PrAuAl3 (I4mm)

This crystal was modelled from BaAgAl3 (I4mm) by replacing Ba by Pr, then replacing Ag by Au.

The geometry is from PBEsol (our DFT code, 420 eV cutoff) under symmetry constraints. Single-point runs followed with LDA+U (VASP; U = 6 eV on Pr f). Values from the hybrid HSE06 (our DFT code) follow a separate relaxation.

Computing times, on virtual CPUs of a shared AMD EPYC server
Method | k-points | One run
PBEsol (our DFT code) | 9×9×9 | 79 s on 2 CPUs
LDA+U (VASP) | 9×9×9 | not given
TM (VASP) | 9×9×9 | not given
HSE06 (our DFT code) | 7×7×7 | 2.2 min on 8 CPUs
One run is the wall time to compute the 5-atom cell from scratch, at fixed geometry with those k-points, plus any analysis of its bands, orbitals and charges, which differs between methods.

PBEsol: Without U the 4f levels lie too near the Fermi level. HSE06: An open 4f shell can settle in one of several states, which need not be the lowest. LDA+U: An open 4f shell can settle in one of several states. HSE06 tends to make a metal's bands too wide and its moments too large, so a GGA is often nearer to measurement. The density of states is a broadened average over interpolated bands, and can be 20% or more from the value at the Fermi level itself. The spins were started parallel, and another order may lie lower.

The crystal is tetragonal (I4mm). Its primitive cell in JSON:
{"lattice_angstrom": [[0.0, 0.0, 4.2728], [-4.2728, 0.0, 0.0], [2.1364, -5.4456, -2.1364]], "species": ["Al", "Al", "Al", "Au", "Pr"], "fractional": [[0.4, 0.4, 0.8001], [0.7512, 0.2512, 0.5024], [0.2512, 0.7512, 0.5024], [0.6258, 0.6258, 0.2517], [0.9885, 0.9885, 0.9769]]}

At 0 K, the machine-learned potential PET-OMat-S finds no imaginary vibration in a supercell of 40 atoms.

Property | PBEsol | HSE06 | LDA+U
Formation energy (eV/atom) | −0.590 | n/a | n/a
Spin moment per atom (μB) | 0.43 | 0.41 | 0.48
Volume per atom (Å³) | 19.88 | 20.34 | n/a
Density of states at E_F (states/eV per atom) | 1.74 | 0.21 | 1.26

It has no band gap in PBEsol, and the states at the Fermi level are mainly Pr f. It has none in HSE06 either. r2SCAN in our DFT code has no result, as its electronic state failed the program's own checks.